Relaxed structures from a DFT study of interstitial N in GeTe (R3m)

They can include metastable forms and reference structures, such as a clean host or a free molecule. Learned potentials proposed many of the starting structures, and made any amorphous part.

A periodic cell (Ge25NTe25, charge -3), relaxed in r2SCAN+rVV10:
51
Lattice="0 0 -10.8076 10.4285 6.0209 -3.6025 0 -12.0418 -3.6025" pbc="T T T"
Ge 10.213 -1.135 -14.509
Ge 8.313 -4.888 -14.416
Te 2.11 -6.025 -12.974
Te 6.288 -6.047 -12.964
Te 6.314 1.224 -12.961
Te 8.449 4.877 -12.95
Te 0.096 -9.571 -12.923
Te 4.195 -2.463 -12.874
Te 8.333 -2.428 -12.896
Ge 6.368 3.674 -11.102
Ge 4.198 -0.09 -10.991
Ge 8.222 0.053 -11.004
Ge 4.135 -7.808 -10.829
Ge 6.189 -3.625 -10.774
Ge 10.407 -3.607 -10.809
Ge 2.123 -3.547 -10.818
Ge 10.353 3.621 -10.813
Te 4.314 2.49 -9.72
Te 6.266 -1.186 -9.371
Te 8.337 2.446 -9.36
Te 4.188 -4.826 -9.252
Te 0.036 -4.747 -9.267
Te 2.189 -1.152 -9.326
Te 10.396 -1.165 -9.273
Te 8.349 -4.786 -9.245
Te 10.424 6.015 -9.167
Te 1.768 -8.275 -9.092
Ge 6.285 -5.999 -7.255
Ge 4.122 -2.632 -7.306
Ge 8.514 4.911 -7.337
Ge 2.042 -6.039 -7.201
Ge 8.422 -2.412 -7.219
Ge 10.387 1.147 -7.173
Ge 5.74 1.462 -7.23
Ge 2.385 1.374 -7.026
N 4.07 2.347 -6.669
Te 4.221 -7.19 -5.755
Te 2.064 -3.614 -5.691
Te 6.337 -3.617 -5.665
Te 8.346 0.018 -5.65
Te 6.505 3.752 -5.579
Te 4.153 -0.358 -5.491
Ge 4.117 2.373 -4.598
Ge 0.153 -11.951 -3.794
Ge 2.019 -8.362 -3.782
Ge 4.159 -4.95 -3.799
Ge 8.375 2.421 -3.652
Ge 2.085 -1.228 -3.604
Ge 6.221 -1.238 -3.597
Te 2.092 1.207 -2.117
Te 0.032 -2.421 -2.037

A periodic cell (Ge25NTe25, charge -1), relaxed in r2SCAN+rVV10:
51
Lattice="0 0 -10.8076 10.4285 6.0209 -3.6025 0 -12.0418 -3.6025" pbc="T T T"
Ge 8.235 -4.734 -14.578
Ge 6.205 -8.458 -14.545
Ge 6.281 -1.228 -14.371
Te 6.254 -6.008 -13.01
Te 8.357 4.816 -12.988
Te 0.032 -9.653 -12.922
Te 2.136 -6.01 -12.949
Te 4.247 -2.388 -12.919
Te 8.432 -2.411 -12.934
Te 6.287 1.205 -12.913
Te 9.86 -6.221 -12.838
Ge 6.163 -3.588 -10.989
Ge 0.057 -7.249 -10.87
Ge 4.122 -7.228 -10.862
Ge 4.188 0.01 -10.936
Ge 8.296 -0.038 -10.864
Ge 10.289 3.543 -10.881
Ge 10.373 -3.681 -10.81
Ge 2.064 -3.609 -10.843
Te 0.032 -4.831 -9.352
Te 4.194 -4.789 -9.367
Te 2.114 -1.186 -9.352
Te 6.278 -1.21 -9.355
Te 4.233 2.442 -9.371
Te 8.329 2.351 -9.356
Te 2.152 -8.394 -9.334
Te 8.346 -4.814 -9.27
Ge 2.058 -6.056 -7.318
Ge 6.234 -6.04 -7.265
Ge 10.417 -6.02 -7.306
Ge 8.375 -2.457 -7.256
Ge 4.137 -2.417 -7.317
Ge 6.41 1.197 -7.305
Ge 2.297 1.099 -7.165
Ge 8.266 4.746 -7.022
Te 0.019 -7.254 -5.773
Te 2.072 -3.576 -5.798
Te 6.254 -3.609 -5.786
Te 8.44 -0.001 -5.756
N 1.42 0.173 -5.771
Te 4.19 -7.206 -5.7
Te 4.47 -0.011 -5.729
Te 6.217 3.557 -5.626
Ge 2.137 -0.849 -4.296
Ge 8.453 2.468 -3.81
Ge 2.094 -8.486 -3.695
Ge 4.16 -4.79 -3.662
Ge 0.016 -4.795 -3.637
Ge 4.185 2.403 -3.576
Te 0 -2.411 -2.083
Te 2.107 1.197 -2.102

A periodic cell (Ge25NTe25, charge +1), relaxed in r2SCAN+rVV10:
51
Lattice="0 0 -10.8076 10.4285 6.0209 -3.6025 0 -12.0418 -3.6025" pbc="T T T"
Ge 6.235 -8.409 -14.458
Ge 10.361 -1.261 -14.434
Ge 8.175 -4.755 -14.235
Te 0.042 -9.654 -12.964
Te 4.199 -9.609 -12.985
Te 4.139 -2.349 -13.008
Te 6.252 1.289 -12.969
Te 2.082 -6.027 -12.937
Te 6.126 -5.973 -12.871
Te 8.243 -2.285 -12.897
Te 8.387 4.839 -12.947
Te 10.001 -5.782 -12.391
Ge 2.104 -3.771 -10.903
Ge 4.291 0.028 -10.931
Ge 4.076 -7.312 -10.772
Ge 6.224 -3.64 -10.824
Ge 8.322 0.11 -10.755
Te 2.184 -1.228 -9.524
Te 0.046 -4.856 -9.403
Te 1.977 -8.582 -9.348
Te 4.181 -4.848 -9.316
Te 8.321 -4.798 -9.338
Te 6.293 -1.161 -9.329
Te 8.391 2.581 -9.316
Te 6.171 -8.474 -9.223
Ge 0.227 -2.17 -7.429
Ge 2.002 0.753 -7.427
Ge 4.167 -9.603 -7.278
Ge 2.071 -6.03 -7.291
Ge 6.308 -6.016 -7.27
Ge 4.221 -2.455 -7.236
Ge 8.38 -2.43 -7.236
Ge 6.259 1.174 -7.25
Ge 10.415 1.203 -7.228
Ge 0.105 -9.476 -7.129
Ge 8.258 4.674 -7.129
N 0.661 -0.417 -6.744
Te 4.208 -7.176 -5.769
Te 2.125 -3.61 -5.788
Te 8.35 0.011 -5.757
Te 0.007 -7.048 -5.676
Te 6.307 -3.582 -5.727
Te 4.183 -0.021 -5.736
Te 10.412 3.615 -5.679
Ge 0.002 -12.037 -3.7
Ge 4.089 -4.843 -3.662
Ge 6.196 -1.169 -3.705
Ge 8.379 2.456 -3.659
Ge 2.08 -8.474 -3.642
Ge 2.024 -1.189 -3.638
Te 2.119 1.222 -2.107

A periodic cell (Ge25NTe25, charge +1, atomic moments summing to 1.3 μB), relaxed in r2SCAN+rVV10:
51
Lattice="0 0 -10.8076 10.4285 6.0209 -3.6025 0 -12.0418 -3.6025" pbc="T T T"
Te 8.384 -7.199 -16.55
Ge 6.238 -8.388 -14.456
Ge 10.383 -1.237 -14.436
Ge 8.183 -4.731 -14.291
Te 4.198 -9.602 -12.967
Te 4.125 -2.345 -12.985
Te 0.022 -9.65 -12.949
Te 2.078 -6.015 -12.943
Te 6.157 -5.949 -12.89
Te 8.277 -2.292 -12.891
Te 6.258 1.265 -12.938
Te 10 -5.796 -12.438
Ge 2.087 -3.765 -10.908
Ge 4.289 0.077 -10.938
Ge 4.056 -7.31 -10.759
Ge 6.226 -3.621 -10.811
Ge 8.345 0.109 -10.784
Te 2.183 -1.222 -9.534
Te 0.027 -4.842 -9.4
Te 8.427 2.592 -9.363
Te 1.996 -8.541 -9.322
Te 4.175 -4.836 -9.326
Te 8.305 -4.798 -9.325
Te 6.298 -1.135 -9.332
Te 6.162 -8.48 -9.223
Ge 2.012 0.777 -7.459
Ge 0.32 -2.218 -7.391
Ge 4.146 -9.617 -7.266
Ge 2.086 -6.075 -7.305
Ge 6.284 -6.053 -7.27
Ge 10.426 -6.009 -7.304
Ge 8.37 -2.44 -7.255
Ge 0.035 -9.478 -7.151
Ge 4.222 -2.457 -7.248
Ge 6.267 1.169 -7.247
Ge 10.378 1.205 -7.23
Ge 8.232 4.675 -7.148
N 0.735 -0.469 -6.714
Te 2.181 -3.622 -5.772
Te 4.207 -0.028 -5.77
Te 8.355 -0.008 -5.752
Te 2.085 -10.796 -5.7
Te 4.191 -7.212 -5.749
Te 0.022 -7.077 -5.672
Te 6.305 -3.599 -5.743
Te 10.388 3.615 -5.669
Ge 6.194 -1.167 -3.668
Ge 8.348 2.45 -3.65
Ge 2.067 -8.473 -3.639
Ge 4.087 -4.805 -3.634
Ge 1.987 -1.205 -3.61

A periodic cell (Ge25NTe25, charge +3), relaxed in r2SCAN+rVV10:
51
Lattice="0 0 -10.8076 10.4285 6.0209 -3.6025 0 -12.0418 -3.6025" pbc="T T T"
Te 8.389 -7.181 -16.568
Ge 6.206 -8.327 -14.477
Ge 10.379 -1.25 -14.441
Ge 8.132 -4.676 -14.35
Te 4.184 -9.561 -12.978
Te 4.128 -2.312 -12.958
Te 6.263 1.281 -12.994
Te 0.021 -9.645 -12.94
Te 2.082 -5.979 -12.938
Te 6.147 -5.907 -12.901
Te 8.257 -2.257 -12.906
Te 9.915 -5.717 -12.469
Ge 2.101 -3.764 -10.884
Ge 4.276 0.082 -10.886
Ge 4.046 -7.335 -10.753
Ge 6.222 -3.61 -10.784
Ge 8.345 0.102 -10.795
Te 2.169 -1.206 -9.528
Te 0.037 -4.823 -9.401
Te 8.444 2.657 -9.389
Te 1.961 -8.568 -9.313
Te 4.179 -4.846 -9.332
Te 8.319 -4.776 -9.328
Te 6.312 -1.125 -9.331
Ge 2.093 -6.123 -7.361
Ge 1.954 0.678 -7.421
Ge 4.169 -9.627 -7.312
Ge 6.302 -6.066 -7.307
Ge 4.242 -2.482 -7.293
Ge 8.394 -2.437 -7.25
Ge 0.304 -2.354 -7.233
Ge 6.251 1.129 -7.218
Ge 10.376 1.211 -7.218
Ge 0.08 -9.491 -7.093
Ge 8.269 4.691 -7.135
N 0.668 -0.56 -6.629
Te 4.218 -7.225 -5.819
Te 2.255 -3.699 -5.779
Te 6.318 -3.613 -5.802
Te 4.207 -0.065 -5.772
Te 8.358 -0.015 -5.757
Te 2.116 -10.799 -5.705
Te 0.024 -7.065 -5.696
Te 10.401 3.628 -5.673
Te 6.158 3.543 -5.642
Ge 0.002 -12.025 -3.712
Ge 6.187 -1.151 -3.662
Ge 8.381 2.461 -3.658
Ge 2.045 -8.453 -3.61
Ge 4.075 -4.749 -3.578
Ge 2.019 -1.209 -3.593

A periodic cell (Ge25NTe25, charge +3, atomic moments summing to 1.3 μB), relaxed in r2SCAN+rVV10:
51
Lattice="0 0 -10.8076 10.4285 6.0209 -3.6025 0 -12.0418 -3.6025" pbc="T T T"
Te 8.339 -7.193 -16.789
Ge 8.335 -4.817 -14.425
Ge 0.647 -11.661 -14.238
Te 2.13 -5.989 -12.957
Te 4.161 -2.385 -12.994
Te 8.352 -2.381 -12.969
Te 6.314 1.228 -12.99
Te 0.122 -9.425 -12.875
Te 6.284 -6.008 -12.943
Ge 4.101 -7.236 -10.882
Ge 6.219 -3.671 -10.876
Ge 2.063 -3.566 -10.895
Ge 4.313 -0.01 -10.886
Ge 0.023 -7.147 -10.76
Ge 10.301 -3.669 -10.838
Ge 8.35 -0.047 -10.821
Ge 6.261 3.606 -10.829
Ge 10.421 3.592 -10.808
Te 4.148 -4.801 -9.394
Te 8.223 -4.825 -9.385
Te 0.035 -4.715 -9.351
Te 6.303 -1.209 -9.354
Te 4.25 2.445 -9.391
Te 2.095 -8.405 -9.317
Te 2.312 -1.193 -9.281
Te 8.362 2.411 -9.326
N 9.494 -6.493 -7.456
Ge 2.059 -6.08 -7.253
Ge 6.142 -5.955 -7.321
Ge 8.378 -2.442 -7.28
Ge 6.223 1.14 -7.276
Ge 10.394 1.18 -7.28
Ge 8.307 4.766 -7.261
Ge 4.231 -2.43 -7.159
Ge 2.089 1.205 -7.165
Te 0.007 -7.268 -5.764
Te 4.199 -7.198 -5.783
Te 2.099 -3.624 -5.758
Te 6.338 -3.619 -5.754
Te 8.352 -0.02 -5.784
Te 10.396 3.515 -5.801
Te 1.905 -10.938 -5.682
Te 0.009 0.006 -5.716
Te 4.184 -0.005 -5.706
Te 6.197 3.566 -5.736
Ge 4.377 2.503 -3.765
Ge 2.156 -8.321 -3.673
Ge 2.028 -1.281 -3.667
Ge 6.229 -1.198 -3.66
Ge 8.36 2.317 -3.725
Ge 4.168 -4.809 -3.635

A periodic cell (Ge25NTe25, atomic moments summing to 0.7 μB), relaxed in r2SCAN+rVV10:
51
Lattice="0 0 -10.8076 10.4285 6.0209 -3.6025 0 -12.0418 -3.6025" pbc="T T T"
Ge 6.24 -8.423 -14.452
Ge 10.371 -1.239 -14.425
Ge 8.203 -4.782 -14.227
Te 0.038 -9.651 -12.966
Te 4.137 -2.362 -12.997
Te 8.376 4.836 -12.953
Te 2.08 -6.032 -12.943
Te 6.137 -5.977 -12.868
Te 8.267 -2.311 -12.883
Te 6.258 1.27 -12.937
Te 10.029 -5.824 -12.403
Ge 4.288 0.053 -10.955
Ge 2.089 -3.764 -10.912
Ge 4.07 -7.298 -10.761
Ge 6.226 -3.634 -10.826
Ge 8.331 0.099 -10.767
Te 2.184 -1.225 -9.539
Te 0.032 -4.85 -9.392
Te 4.2 2.424 -9.37
Te 1.996 -8.543 -9.329
Te 4.173 -4.834 -9.314
Te 8.303 -4.807 -9.324
Te 6.283 -1.148 -9.331
Te 8.384 2.546 -9.32
Te 6.166 -8.469 -9.211
Ge 0.281 -2.131 -7.453
Ge 2.03 0.803 -7.452
Ge 4.155 -9.611 -7.259
Ge 2.075 -6.036 -7.28
Ge 6.292 -6.033 -7.267
Ge 10.424 -6.009 -7.31
Ge 6.271 1.183 -7.263
Ge 0.057 -9.481 -7.171
Ge 4.22 -2.443 -7.217
Ge 8.368 -2.434 -7.246
Ge 10.401 1.198 -7.245
Ge 8.233 4.67 -7.148
N 0.718 -0.398 -6.765
Te 2.126 -3.59 -5.769
Te 8.351 0.006 -5.753
Te 2.093 -10.806 -5.707
Te 4.194 -7.196 -5.737
Te 0.014 -7.073 -5.669
Te 6.306 -3.587 -5.715
Te 4.192 -0.011 -5.738
Te 10.402 3.609 -5.686
Ge 2.086 -8.473 -3.657
Ge 4.092 -4.838 -3.665
Ge 6.197 -1.182 -3.692
Ge 8.354 2.453 -3.658
Ge 2.014 -1.191 -3.642

A periodic cell (Ge25NTe25, charge +2, atomic moments summing to 0.6 μB), relaxed in r2SCAN+rVV10:
51
Lattice="0 0 -10.8076 10.4285 6.0209 -3.6025 0 -12.0418 -3.6025" pbc="T T T"
Ge 6.218 -8.372 -14.475
Ge 10.375 -1.254 -14.437
Ge 8.143 -4.706 -14.312
Te 4.195 -9.588 -12.98
Te 4.138 -2.334 -12.996
Te 6.262 1.293 -12.984
Te 0.026 -9.651 -12.945
Te 2.079 -6.011 -12.935
Te 6.136 -5.941 -12.899
Te 8.25 -2.262 -12.907
Te 8.401 4.851 -12.947
Te 9.945 -5.739 -12.438
Ge 2.11 -3.77 -10.898
Ge 4.277 0.052 -10.911
Ge 4.062 -7.32 -10.76
Ge 6.231 -3.624 -10.806
Ge 8.333 0.103 -10.777
Te 2.188 -1.217 -9.527
Te 0.045 -4.839 -9.407
Te 8.425 2.63 -9.351
Te 1.974 -8.56 -9.326
Te 4.186 -4.843 -9.322
Te 8.327 -4.784 -9.328
Te 6.303 -1.145 -9.328
Ge 1.955 0.701 -7.434
Ge 4.172 -9.606 -7.294
Ge 2.085 -6.08 -7.33
Ge 6.312 -6.037 -7.276
Ge 4.215 -2.465 -7.27
Ge 0.224 -2.294 -7.316
Ge 8.38 -2.434 -7.242
Ge 6.247 1.151 -7.223
Ge 10.396 1.209 -7.222
Ge 0.102 -9.483 -7.105
Ge 8.274 4.69 -7.125
N 0.665 -0.522 -6.664
Te 4.215 -7.194 -5.785
Te 2.175 -3.65 -5.785
Te 6.301 -3.586 -5.764
Te 4.188 -0.034 -5.76
Te 8.356 0.001 -5.755
Te 2.124 -10.812 -5.706
Te 0.017 -7.055 -5.688
Te 10.413 3.624 -5.675
Te 6.17 3.558 -5.628
Ge 0.009 -12.032 -3.701
Ge 6.196 -1.152 -3.692
Ge 8.38 2.457 -3.661
Ge 2.064 -8.472 -3.623
Ge 4.078 -4.814 -3.628
Ge 2.03 -1.207 -3.62

A periodic cell (Ge25NTe25, charge +1), relaxed in r2SCAN+rVV10:
51
Lattice="0 0 -10.8076 10.4285 6.0209 -3.6025 0 -12.0418 -3.6025" pbc="T T T"
Ge 8.31 -4.835 -14.562
Ge 10.354 -1.248 -14.533
Ge 6.194 -8.381 -14.306
Ge 6.239 -1.024 -13.806
Te 6.284 1.947 -13.089
Te 8.434 4.801 -13.079
Te 0.042 -9.692 -12.986
Te 2.088 -6.07 -12.967
Te 10.351 1.15 -13.017
Te 6.291 -5.934 -12.908
Te 4.118 -2.527 -12.885
Te 8.469 -2.543 -12.915
N 6.194 0.105 -12.128
Ge 4.457 -0.125 -10.964
Ge 4.095 -7.292 -10.921
Ge 7.978 -0.085 -10.949
Ge 2.013 -3.669 -10.849
Ge 6.153 -3.732 -10.813
Ge 10.384 -3.698 -10.799
Te 2.048 -8.449 -9.45
Te 4.218 2.326 -9.407
Te 8.306 2.382 -9.363
Te 4.136 -4.893 -9.337
Te 8.354 -4.882 -9.319
Te 2.092 -1.292 -9.269
Te 6.229 -1.352 -9.193
Ge 3.967 -9.632 -7.416
Ge 0.044 -2.415 -7.377
Ge 1.957 -6.125 -7.303
Ge 6.23 -5.983 -7.298
Ge 4.115 -2.462 -7.287
Ge 8.361 -2.53 -7.271
Ge 2.091 1.043 -7.306
Ge 10.336 1.11 -7.307
Ge 6.241 1.198 -7.329
Ge 8.323 4.731 -7.323
Te 4.116 -7.163 -5.804
Te 2.076 -3.669 -5.78
Te 0.057 -0.078 -5.763
Te 8.33 -0.046 -5.782
Te 6.29 3.585 -5.812
Te 0.026 -7.337 -5.714
Te 6.301 -3.673 -5.734
Te 4.17 -0.033 -5.735
Ge 8.529 2.458 -3.981
Ge 2.007 -8.443 -3.763
Ge 2.109 -1.248 -3.79
Ge 4.109 -4.89 -3.675
Te 0.051 -2.455 -2.202
Te 2.205 1.123 -2.167
Ge 0.041 -0.039 -0.094

A periodic cell (Ge25NTe25, charge +1), relaxed in r2SCAN+rVV10:
51
Lattice="0 0 -10.8076 10.4285 6.0209 -3.6025 0 -12.0418 -3.6025" pbc="T T T"
Te 10.377 -3.644 -16.617
N 7.209 -6.953 -15.954
Ge 6.276 -8.141 -14.655
Ge 10.371 -1.274 -14.542
Ge 8.228 -4.854 -14.412
Te 9.011 4.471 -13.067
Te 8.317 -2.405 -12.969
Te 6.272 1.324 -12.97
Te 4.091 -9.598 -12.864
Te 2.033 -5.999 -12.946
Te 6.184 -5.963 -12.853
Te 4.157 -2.372 -12.938
Ge 2.158 -10.772 -10.981
Ge 4.163 -7.208 -10.87
Ge 8.373 -7.191 -10.904
Ge 2.129 -3.642 -10.903
Ge 10.361 -3.636 -10.889
Ge 6.2 -3.544 -10.883
Ge 8.306 0.03 -10.889
Ge 4.193 0.075 -10.877
Te 2.138 -1.122 -9.456
Te 8.309 2.499 -9.45
Te 2.066 -8.394 -9.384
Te 0.047 -4.92 -9.432
Te 8.329 -4.794 -9.386
Te 4.167 -4.74 -9.354
Te 10.39 -1.164 -9.359
Te 6.25 -1.134 -9.374
Te 0 -12.011 -9.312
Te 6.267 -8.4 -9.331
Ge 4.187 -9.588 -7.359
Ge 1.984 -6.026 -7.267
Ge 4.178 -2.41 -7.305
Ge 8.279 -2.443 -7.291
Ge 10.389 1.194 -7.319
Ge 6.171 1.295 -7.309
Ge 0.055 -2.416 -7.101
Ge 6.331 -6.218 -6.723
Te 8.333 -0.006 -5.853
Te 2.102 -10.775 -5.784
Te 4.169 0.088 -5.776
Te 3.989 -7.206 -5.712
Te 2.19 -3.608 -5.691
Te 6.227 -3.496 -5.705
Ge 0.165 -11.909 -3.952
Ge 8.331 2.203 -3.75
Ge 2.048 -1.178 -3.707
Ge 6.198 -1.235 -3.652
Ge 2.019 -8.45 -3.634
Ge 4.076 -4.825 -3.619
Te 0.028 -2.363 -2.215

A periodic cell (Ge25NTe25, atomic moments summing to 0.7 μB), relaxed in r2SCAN+rVV10:
51
Lattice="0 0 -10.8076 10.4285 6.0209 -3.6025 0 -12.0418 -3.6025" pbc="T T T"
Te 10.389 -3.619 -16.578
Te 8.308 -7.178 -16.548
N 6.245 -3.756 -15.108
Ge 6.216 -1.767 -14.488
Ge 4.492 -4.719 -14.447
Ge 7.952 -4.718 -14.415
Te 6.279 1.199 -12.891
Te 10.412 1.181 -12.916
Te 2.064 -6.085 -12.826
Te 6.223 -6.131 -12.775
Te 4.112 -2.472 -12.812
Te 8.398 -2.418 -12.8
Ge 4.072 -7.291 -10.884
Ge 0.08 -7.208 -10.897
Ge 2.023 -3.698 -10.903
Ge 6.227 -3.664 -10.93
Ge 10.416 -3.675 -10.892
Ge 4.109 -0.024 -10.882
Ge 8.305 -0.047 -10.901
Ge 6.221 3.435 -10.913
Te 4.128 -4.882 -9.391
Te 8.356 -4.836 -9.361
Te 2.008 -1.187 -9.399
Te 6.265 -1.226 -9.369
Te 4.169 2.361 -9.35
Te 2.082 -8.484 -9.278
Te 8.374 2.366 -9.29
Ge 8.527 -2.315 -7.489
Ge 6.215 -6.281 -7.403
Ge 2.115 -6.044 -7.362
Ge 3.93 -2.306 -7.396
Ge 10.332 -6.015 -7.304
Ge 6.244 1.092 -7.294
Ge 0.007 -2.462 -7.179
Ge 2.041 1.112 -7.219
Ge 10.393 1.128 -7.216
Ge 8.303 4.728 -7.247
Te 6.248 -3.626 -6.369
Te 0.061 -7.243 -5.79
Te 4.198 -7.23 -5.757
Te 6.251 3.491 -5.766
Te 10.424 3.569 -5.759
Te 2.15 -3.623 -5.736
Te 0.056 -0.067 -5.667
Te 4.181 -0.051 -5.734
Te 8.359 -0.041 -5.748
Ge 1.985 -1.234 -3.711
Ge 2.044 -8.477 -3.617
Ge 4.15 2.368 -3.607
Ge 8.236 2.382 -3.603
Te 2.099 1.187 -2.098

A periodic cell (Ge25NTe25, charge -1), relaxed in r2SCAN+rVV10:
51
Lattice="0 0 -10.8076 10.4285 6.0209 -3.6025 0 -12.0418 -3.6025" pbc="T T T"
Ge 8.446 -4.759 -14.814
Ge 10.343 -1.335 -14.586
Te 6.375 1.228 -12.956
Te 4.232 -2.418 -12.879
Te 8.397 4.832 -12.904
Te 2.158 -5.999 -12.793
Te 8.378 -2.419 -12.835
Te 0.052 -9.652 -12.698
Te 6.229 -6.075 -12.737
Ge 4.325 0.542 -11.249
Ge 6.025 3.466 -11.223
Ge 4.19 -7.038 -11.073
Ge 6.128 -3.736 -11.064
Ge 2.008 -3.738 -10.995
Ge 8.341 -0.128 -10.878
N 4.32 2.481 -10.609
Te 0.068 -4.765 -9.256
Te 8.399 -4.797 -9.213
Te 4.228 -4.689 -9.186
Te 6.327 -1.181 -9.193
Te 2.089 -8.427 -9.133
Te 2.11 -1.177 -9.096
Te 8.293 2.385 -9.135
Te 10.371 5.969 -9.109
Te 4.167 2.39 -8.525
Ge 0.024 -9.643 -7.558
Ge 6.377 -6.016 -7.579
Ge 0.116 -2.373 -7.606
Ge 6.442 1.097 -7.463
Ge 10.27 1.133 -7.459
Ge 1.933 -6.074 -7.427
Ge 4.032 -2.441 -7.384
Ge 8.213 -2.439 -7.391
Ge 8.268 4.756 -7.35
Ge 1.877 1.065 -7.289
Te 0.038 -7.189 -5.677
Te 4.264 -7.153 -5.747
Te 6.35 -3.599 -5.651
Te 2.109 -3.604 -5.63
Te 8.495 -0.041 -5.577
Te 6.312 3.63 -5.551
Te 4.191 -0.024 -5.528
Ge 2.644 -8.588 -4.045
Ge 8.418 2.484 -3.977
Ge 2.103 -1.204 -3.947
Ge 4.144 2.378 -3.869
Ge 10.31 5.94 -3.864
Ge 6.147 -1.333 -3.822
Ge 4.076 -4.78 -3.671
Te 2.095 1.194 -2.107
Te 0.061 -2.39 -2

A periodic cell (Ge25NTe25, charge -1), relaxed in r2SCAN+rVV10:
51
Lattice="0 0 -10.8076 10.4285 6.0209 -3.6025 0 -12.0418 -3.6025" pbc="T T T"
Ge 8.38 -5.104 -14.581
Te 8.342 -2.447 -13.541
Te 0.096 -9.618 -12.981
Te 2.206 -5.987 -12.978
Te 8.413 4.715 -12.975
Te 6.34 -6.023 -12.932
Te 4.243 -2.394 -12.927
Te 6.364 1.189 -12.946
N 8.834 -2.177 -11.625
Ge 0.115 -7.2 -11.164
Ge 4.111 -0.041 -10.958
Ge 2.042 -10.807 -10.92
Ge 4.137 -7.298 -10.886
Ge 2.042 -3.662 -10.887
Ge 10.168 -3.394 -10.906
Ge 8.469 -0.434 -10.913
Ge 6.281 3.592 -10.791
Ge 10.398 3.587 -10.828
Ge 6.27 -3.637 -10.71
Te 2.106 -8.41 -9.366
Te 0.064 -4.867 -9.369
Te 2.15 -1.212 -9.37
Te 0.069 -11.994 -9.343
Te 4.235 -4.815 -9.289
Te 4.278 2.403 -9.279
Te 8.366 -4.826 -9.229
Te 6.302 -1.243 -9.222
Te 8.443 2.478 -9.24
Ge 8.297 -2.477 -7.363
Ge 8.313 4.713 -7.368
Ge 6.27 -6.033 -7.316
Ge 4.201 -2.442 -7.327
Ge 6.217 1.184 -7.27
Ge 2.118 -6.042 -7.169
Te 6.295 -3.629 -5.761
Te 8.439 0.006 -5.779
Te 4.154 0.056 -5.76
Te 6.32 3.616 -5.769
Te 4.261 -7.218 -5.686
Te 2.169 -3.594 -5.687
Te 0.173 -7.172 -5.52
Ge 4.183 -4.843 -3.782
Ge 6.056 -1.077 -3.761
Ge 2.146 -8.479 -3.681
Ge 0.024 -4.805 -3.69
Ge 8.381 2.295 -3.716
Ge 10.422 5.941 -3.676
Ge 2.109 -1.23 -3.589
Ge 4.176 2.338 -3.612
Te 0.08 -2.369 -2.081
Te 2.235 1.195 -2.023

A periodic cell (Ge25NTe25, charge +1), relaxed in r2SCAN+rVV10:
51
Lattice="0 0 -10.8076 10.4285 6.0209 -3.6025 0 -12.0418 -3.6025" pbc="T T T"
Ge 8.346 -5.136 -14.602
Ge 2.185 -8.486 -14.472
Te 8.316 -2.483 -13.576
Te 0.103 -9.606 -12.98
Te 2.189 -6.003 -12.978
Te 6.302 -6.033 -12.996
Te 4.219 -2.388 -12.987
Te 8.371 4.754 -13.035
Te 6.371 1.145 -12.928
N 8.862 -2.231 -11.656
Ge 0.134 -7.191 -11.135
Ge 2.002 -10.787 -10.912
Ge 8.506 -0.461 -10.877
Ge 4.169 -0.01 -10.877
Ge 4.172 -7.313 -10.822
Ge 2.038 -3.627 -10.814
Ge 6.312 -3.621 -10.787
Ge 10.19 -3.409 -10.821
Ge 6.306 3.563 -10.817
Ge 10.368 3.575 -10.783
Te 4.226 -4.808 -9.378
Te 2.138 -1.176 -9.366
Te 0.017 -11.913 -9.318
Te 2.086 -8.418 -9.332
Te 0.037 -4.858 -9.319
Te 4.286 2.401 -9.301
Te 8.359 -4.808 -9.233
Te 6.322 -1.258 -9.241
Te 8.425 2.462 -9.235
Ge 6.251 -6.079 -7.32
Ge 8.316 -2.467 -7.322
Ge 4.179 -2.41 -7.332
Ge 6.27 1.169 -7.277
Ge 8.367 4.726 -7.277
Ge 2.138 -6.031 -7.191
Te 6.282 -3.639 -5.788
Te 4.166 0.018 -5.81
Te 8.444 0.013 -5.776
Te 6.333 3.591 -5.752
Te 4.255 -7.266 -5.713
Te 2.111 -3.555 -5.742
Te 0.181 -7.169 -5.534
Ge 6.017 -1.068 -3.799
Ge 0.034 -4.784 -3.676
Ge 4.22 -4.829 -3.738
Ge 8.365 2.258 -3.704
Ge 10.427 5.984 -3.686
Ge 2.112 -1.196 -3.613
Ge 4.173 2.342 -3.591
Te 0.081 -2.361 -2.105
Te 2.225 1.185 -2.03

A periodic cell (Ge25NTe25, atomic moments summing to 0.7 μB), relaxed in r2SCAN+rVV10:
51
Lattice="0 0 -10.8076 10.4285 6.0209 -3.6025 0 -12.0418 -3.6025" pbc="T T T"
Ge 8.41 -5.107 -14.602
Te 8.426 -2.436 -13.575
Te 0.081 -9.637 -12.98
Te 2.192 -5.981 -12.998
Te 4.276 -2.407 -12.963
Te 6.378 1.126 -12.951
Te 8.415 4.719 -13.005
Te 6.373 -5.983 -12.946
N 8.299 -2.367 -11.505
Ge 0.27 -7.139 -11.097
Ge 2.078 -10.821 -10.906
Ge 10 -3.378 -10.893
Ge 4.09 0.032 -10.921
Ge 4.183 -7.249 -10.827
Ge 2.11 -3.651 -10.829
Ge 6.576 -3.423 -10.836
Ge 8.316 -0.417 -10.819
Ge 6.302 3.616 -10.785
Ge 10.423 3.59 -10.819
Te 2.152 -8.417 -9.358
Te 0.067 -4.87 -9.377
Te 2.138 -1.205 -9.357
Te 4.239 2.435 -9.296
Te 8.402 2.47 -9.268
Te 8.355 -4.854 -9.209
Te 4.204 -4.824 -9.235
Te 6.237 -1.202 -9.174
Ge 6.245 -6.06 -7.314
Ge 2.226 -5.993 -7.296
Ge 4.156 -2.493 -7.287
Ge 8.365 -2.441 -7.331
Ge 6.249 1.182 -7.253
Ge 8.364 4.718 -7.32
Te 6.266 -3.641 -5.793
Te 4.152 0.027 -5.766
Te 8.421 0.007 -5.766
Te 6.319 3.607 -5.767
Te 4.237 -7.252 -5.717
Te 2.133 -3.614 -5.676
Te 0.061 0.013 -5.74
Te 0.113 -7.192 -5.599
Ge 4.258 -4.814 -3.762
Ge 6.109 -1.142 -3.81
Ge 2.119 -8.464 -3.709
Ge 0.033 -4.821 -3.692
Ge 8.397 2.296 -3.712
Ge 2.141 -1.232 -3.614
Ge 4.197 2.297 -3.61
Te 0.087 -2.414 -2.101
Te 2.191 1.203 -2.09
Ge 0.045 -0.072 -0.081
